Relaxed structures: AuCu2InS4

One point defect at a time was put into AuCu2InS4: Cu vacancy; Au vacancy. The perfect cell has 32 atoms. Its lattice was held, and the atoms relaxed.

AuCu2InS4 (I-42m), relaxed in r2SCAN (our DFT code):
{"group": "I-42m", "cell": {"a": 5.434, "c": 11.039}, "sites": [["Au", "2a", 0, 0, 0], ["Cu", "4d", 0, 0.5, 0.25], ["In", "2b", 0, 0, 0.5], ["S", "8i", 0.2463, 0.2463, 0.1404]]}

AuCu2InS4 (I-42m), relaxed in PBEsol (our DFT code):
{"group": "I-42m", "cell": {"a": 5.384, "c": 10.974}, "sites": [["Au", "2a", 0, 0, 0], ["Cu", "4d", 0, 0.5, 0.25], ["In", "2b", 0, 0, 0.5], ["S", "8i", 0.2442, 0.2442, 0.1412]]}

AuCu2InS4 (I-42m), relaxed in r2SCAN+SOC (our DFT code):
{"group": "I-42m", "cell": {"a": 5.431, "c": 11.033}, "sites": [["Au", "2a", 0, 0, 0], ["Cu", "4d", 0, 0.5, 0.25], ["In", "2b", 0, 0, 0.5], ["S", "8i", 0.2457, 0.2457, 0.14]]}

AuCu2InS4 (I-42m), relaxed in AM05 (SIESTA):
{"group": "I-42m", "cell": {"a": 5.414, "c": 11.057}, "sites": [["Au", "2a", 0, 0, 0], ["Cu", "4d", 0, 0.5, 0.25], ["In", "2b", 0, 0, 0.5], ["S", "8i", 0.2449, 0.2449, 0.1416]]}

A neutral Cu vacancy in AuCu2InS4 (I-42m), 32-atom cell, relaxed in r2SCAN (our DFT code):
{"group": "I-4", "cell": {"a": 7.685, "c": 22.079}, "sites": [["Au", "8g", 0.2194, 0.2659, 0.8744], ["Cu", "2a", 0, 0, 0], ["Cu", "2b", 0, 0, 0.5], ["Cu", "2c", 0, 0.5, 0.25], ["Cu", "4e", 0, 0, 0.2537], ["Cu", "4f", 0, 0.5, 0.001], ["In", "8g", 0.241, 0.2486, 0.1263], ["S", "8g", 0.0021, 0.2487, 0.5548], ["S", "8g", 0.0029, 0.7559, 0.8019], ["S", "8g", 0.0118, 0.2532, 0.3072], ["S", "8g", 0.0124, 0.7498, 0.055]]}

A neutral Cu vacancy in AuCu2InS4 (I-42m), 32-atom cell, relaxed in PBEsol (our DFT code):
{"group": "I-4", "cell": {"a": 7.614, "c": 21.948}, "sites": [["Au", "8g", 0.2255, 0.2575, 0.874], ["Cu", "2a", 0, 0, 0], ["Cu", "2b", 0, 0, 0.5], ["Cu", "2c", 0, 0.5, 0.25], ["Cu", "4e", 0, 0, 0.2524], ["Cu", "4f", 0, 0.5, 0.0009], ["In", "8g", 0.2449, 0.7546, 0.873], ["S", "8g", 0.002, 0.251, 0.8002], ["S", "8g", 0.0028, 0.7505, 0.5546], ["S", "8g", 0.0107, 0.75, 0.055], ["S", "8g", 0.0121, 0.2524, 0.3063]]}

A neutral Cu vacancy in AuCu2InS4 (I-42m), 32-atom cell, relaxed in r2SCAN+SOC (our DFT code):
{"group": "I-4", "cell": {"a": 7.68, "c": 22.066}, "sites": [["Au", "8g", 0.2212, 0.264, 0.8744], ["Cu", "2a", 0, 0, 0], ["Cu", "2b", 0, 0, 0.5], ["Cu", "2c", 0, 0.5, 0.25], ["Cu", "4e", 0, 0, 0.2534], ["Cu", "4f", 0, 0.5, 0.0008], ["In", "8g", 0.2417, 0.2485, 0.1263], ["S", "8g", 0.001, 0.2487, 0.555], ["S", "8g", 0.0017, 0.7552, 0.8022], ["S", "8g", 0.0121, 0.253, 0.3072], ["S", "8g", 0.0124, 0.7497, 0.0551]]}

A neutral Cu vacancy in AuCu2InS4 (I-42m), 32-atom cell, relaxed in AM05 (SIESTA):
{"group": "I-4", "cell": {"a": 7.657, "c": 22.115}, "sites": [["Au", "8g", 0.2248, 0.2471, 0.8739], ["Cu", "2a", 0, 0, 0], ["Cu", "2b", 0, 0, 0.5], ["Cu", "2c", 0, 0.5, 0.25], ["Cu", "4e", 0, 0, 0.25], ["Cu", "4f", 0, 0.5, 0.501], ["In", "8g", 0.2447, 0.752, 0.8723], ["S", "8g", 0.0015, 0.2582, 0.7989], ["S", "8g", 0.0055, 0.7487, 0.0544], ["S", "8g", 0.0056, 0.7511, 0.5554], ["S", "8g", 0.0121, 0.2512, 0.3054]]}

A neutral Au vacancy in AuCu2InS4 (I-42m), 32-atom cell, relaxed in r2SCAN (our DFT code):
{"group": "I-4m2", "cell": {"a": 7.685, "c": 22.079}, "sites": [["Au", "2b", 0, 0, 0.5], ["Au", "2c", 0, 0.5, 0.25], ["Au", "2d", 0, 0.5, 0.75], ["Cu", "16j", 0.2441, 0.2484, 0.1222], ["In", "4e", 0, 0, 0.2512], ["In", "4f", 0, 0.5, 0.0037], ["S", "8i", 0, 0.2353, 0.0666], ["S", "8i", 0, 0.247, 0.57], ["S", "8i", 0, 0.2535, 0.8204], ["S", "8i", 0, 0.2561, 0.3215]]}

A neutral Au vacancy in AuCu2InS4 (I-42m), 32-atom cell, relaxed in PBEsol (our DFT code):
{"group": "I-4m2", "cell": {"a": 7.614, "c": 21.948}, "sites": [["Au", "2b", 0, 0, 0.5], ["Au", "2c", 0, 0.5, 0.25], ["Au", "2d", 0, 0.5, 0.75], ["Cu", "16j", 0.2441, 0.2484, 0.1222], ["In", "4e", 0, 0, 0.2513], ["In", "4f", 0, 0.5, 0.0042], ["S", "8i", 0, 0.2308, 0.0664], ["S", "8i", 0, 0.2453, 0.5702], ["S", "8i", 0, 0.2557, 0.8209], ["S", "8i", 0, 0.2584, 0.3221]]}

A neutral Au vacancy in AuCu2InS4 (I-42m), 32-atom cell, relaxed in r2SCAN+SOC (our DFT code):
{"group": "I-4m2", "cell": {"a": 7.68, "c": 22.066}, "sites": [["Au", "2b", 0, 0, 0.5], ["Au", "2c", 0, 0.5, 0.25], ["Au", "2d", 0, 0.5, 0.75], ["Cu", "16j", 0.244, 0.2485, 0.1222], ["In", "4e", 0, 0, 0.2511], ["In", "4f", 0, 0.5, 0.0038], ["S", "8i", 0, 0.2349, 0.0665], ["S", "8i", 0, 0.2463, 0.5698], ["S", "8i", 0, 0.2543, 0.8202], ["S", "8i", 0, 0.2566, 0.3212]]}

A neutral Au vacancy in AuCu2InS4 (I-42m), 32-atom cell, relaxed in AM05 (SIESTA):
{"group": "I-4m2", "cell": {"a": 7.657, "c": 22.115}, "sites": [["Au", "2b", 0, 0, 0.5], ["Au", "2c", 0, 0.5, 0.25], ["Au", "2d", 0, 0.5, 0.75], ["Cu", "16j", 0.2436, 0.2484, 0.1221], ["In", "4e", 0, 0, 0.2519], ["In", "4f", 0, 0.5, 0.0048], ["S", "8i", 0, 0.2287, 0.0659], ["S", "8i", 0, 0.2468, 0.5704], ["S", "8i", 0, 0.2543, 0.821], ["S", "8i", 0, 0.2585, 0.3227]]}
